Computed properties of Ta3Ti3WCo5 (Imm2)

Ta3Ti3WCo5 was built from Ti6WCo5 (Immm) by replacing 50% of the Ti by Ta in an ordered pattern.

PBEsol: plane-wave DFT (VASP), gave the structure
MACE-MPA-0: machine-learned potential, relaxed for itself
r2SCAN: meta-GGA DFT (VASP), at the PBEsol geometry

Computing times, on virtual CPUs of a shared Intel Xeon server
Method | k-points | One run
PBEsol (VASP) | 7×7×7 | not given
r2SCAN (VASP) | 7×7×7 | not given
TASK (VASP) | 7×7×7 | not given
mBEEF (VASP) | 7×7×7 | not given
MACE-MPA-0 | n/a | under 1 s on 1 CPU
PBEsol+DMFT (w2dynamics) | 8×8×8 | 16 min on 16 CPUs
One run is the wall time to compute the 12-atom cell from scratch, at fixed geometry with those k-points, plus any analysis of its bands, orbitals and charges, which differs between methods. DMFT's k-points and times are for primitive cells, which can have fewer atoms, and one run covers its bands and all the iterations of its loop.

The density of states is a broadened average over interpolated bands, and can be 20% or more from the value at the Fermi level itself. Bulk Ta3Ti3WCo5 was computed with parallel spins. At its relaxed geometry under PBEsol, one antiparallel start ends within 15 meV per magnetic atom, so the true order is left open.

data_Ta3Ti3WCo5
_symmetry_space_group_name_H-M 'Imm2'
_symmetry_Int_Tables_number 44
_cell_length_a 4.282
_cell_length_b 12.792
_cell_length_c 6.05
_cell_angle_alpha 90
_cell_angle_beta 90
_cell_angle_gamma 90
loop_
_atom_site_label
_atom_site_fract_x
_atom_site_fract_y
_atom_site_fract_z
Ta1 0 0 0.7403
Ti1 0 0 0.2523
Ta2 0 0.3301 0.7545
Ti2 0 0.3324 0.2486
Co1 0.5 0 0.4973
Co2 0 0.1677 0.0041
Co3 0 0.1694 0.4977
W1 0.5 0 0.0004

Property | PBEsol | MACE-MPA-0 | r2SCAN
Formation energy (eV/atom) | −0.216 | −0.215 | n/a
Spin moment per atom (μB) | 0.34 | n/a | 0.49
Volume per atom (Å³) | 13.81 | 14.33 | n/a
Bulk modulus (GPa) | n/a | 196 | n/a
Density of states within 0.4 eV of E_F (states/eV per atom) | 1.09 | n/a | 0.64

It has no band gap in PBEsol, and the states at the Fermi level are mainly Co d and Ti d. Dynamical mean-field theory (PBEsol+DMFT in w2dynamics; U = 7.3 eV and J = 0.88 eV on Co d; U = 3.7 eV and J = 0.57 eV on Ti d) describes the paramagnet at 600 K. Such results depend on U and J. The paramagnet is a Fermi liquid. It has a mass enhancement of 1.6 and no large unscreened d moment.

At 0 K, MACE-MPA-0 finds no imaginary vibration in a supercell of 48 atoms.